Relaxed structures: MgScAu2

One point defect at a time was put into MgScAu2: Mg vacancy; Mg-on-Sc antisite; Au vacancy. The perfect cell has 32 atoms. Its lattice was held, and the atoms relaxed.

A neutral Mg vacancy in MgScAu2 (P63/mmc), 32-atom cell, relaxed in r2SCAN:
{"group": "P-3m1", "cell": {"a": 9.093, "c": 8.591}, "sites": [["Au", "2d", "1/3", "2/3", 0.0935], ["Au", "2d", "1/3", "2/3", 0.4182], ["Au", "6i", 0.1637, 0.3274, 0.916], ["Au", "6i", 0.1667, 0.3334, 0.5883], ["Mg", "1b", 0, 0, 0.5], ["Mg", "3e", 0, 0.5, 0], ["Mg", "3f", 0, 0.5, 0.5], ["Sc", "2d", "1/3", "2/3", 0.7537], ["Sc", "6i", 0.1633, 0.3265, 0.2505]]}

A neutral Mg vacancy in MgScAu2 (P63/mmc), 32-atom cell, relaxed in PBEsol:
{"group": "P-3m1", "cell": {"a": 9.063, "c": 8.5}, "sites": [["Au", "2d", "1/3", "2/3", 0.5816], ["Au", "2d", "1/3", "2/3", 0.9071], ["Au", "6i", 0.1626, 0.3253, 0.0838], ["Au", "6i", 0.1668, 0.3336, 0.4119], ["Mg", "1b", 0, 0, 0.5], ["Mg", "3e", 0, 0.5, 0], ["Mg", "3f", 0, 0.5, 0.5], ["Sc", "2d", "1/3", "2/3", 0.2457], ["Sc", "6i", 0.1635, 0.327, 0.7496]]}

A neutral Mg-on-Sc antisite in MgScAu2 (P63/mmc), 32-atom cell, relaxed in r2SCAN:
{"group": "P-6m2", "cell": {"a": 9.093, "c": 8.591}, "sites": [["Au", "2h", "1/3", "2/3", 0.1631], ["Au", "2i", "2/3", "1/3", 0.3363], ["Au", "6n", 0.1674, 0.3347, 0.3367], ["Au", "6n", 0.3298, 0.1649, 0.1629], ["Mg", "1e", "2/3", "1/3", 0], ["Mg", "2g", 0, 0, 0.2502], ["Mg", "6n", 0.5009, 0.0018, 0.2474], ["Sc", "1d", "1/3", "2/3", 0.5], ["Sc", "3j", 0.1664, 0.3327, 0], ["Sc", "3k", 0.3317, 0.1659, 0.5]]}

A neutral Mg-on-Sc antisite in MgScAu2 (P63/mmc), 32-atom cell, relaxed in PBEsol:
{"group": "P-6m2", "cell": {"a": 9.063, "c": 8.5}, "sites": [["Au", "2g", 0, 0, 0.3367], ["Au", "2h", "1/3", "2/3", 0.1637], ["Au", "6n", 0.332, 0.166, 0.1635], ["Au", "6n", 0.5018, 0.0036, 0.3368], ["Mg", "1d", "1/3", "2/3", 0.5], ["Mg", "2i", "2/3", "1/3", 0.2492], ["Mg", "6n", 0.1675, 0.3349, 0.2523], ["Sc", "1a", 0, 0, 0], ["Sc", "3j", 0.5007, 0.0013, 0], ["Sc", "3k", 0.3341, 0.1671, 0.5]]}

A neutral Au vacancy in MgScAu2 (P63/mmc), 32-atom cell, relaxed in r2SCAN:
{"group": "P-6m2", "cell": {"a": 9.093, "c": 8.591}, "sites": [["Au", "1f", "2/3", "1/3", 0.5], ["Au", "2h", "1/3", "2/3", 0.1693], ["Au", "6n", 0.1687, 0.3375, 0.3309], ["Au", "6n", 0.338, 0.169, 0.1615], ["Mg", "2g", 0, 0, 0.2105], ["Mg", "6n", 0.5186, 0.0371, 0.2938], ["Sc", "1d", "1/3", "2/3", 0.5], ["Sc", "1e", "2/3", "1/3", 0], ["Sc", "3j", 0.1792, 0.3585, 0], ["Sc", "3k", 0.2858, 0.1429, 0.5]]}

A neutral Au vacancy in MgScAu2 (P63/mmc), 32-atom cell, relaxed in PBEsol:
{"group": "P-6m2", "cell": {"a": 9.063, "c": 8.5}, "sites": [["Au", "1c", "1/3", "2/3", 0], ["Au", "2g", 0, 0, 0.3309], ["Au", "6n", 0.0031, 0.5016, 0.3383], ["Au", "6n", 0.3289, 0.1645, 0.1687], ["Mg", "2i", "2/3", "1/3", 0.2884], ["Mg", "6n", 0.1848, 0.3696, 0.207], ["Sc", "1a", 0, 0, 0], ["Sc", "1d", "1/3", "2/3", 0.5], ["Sc", "3j", 0.5238, 0.0477, 0], ["Sc", "3k", 0.3083, 0.1541, 0.5]]}
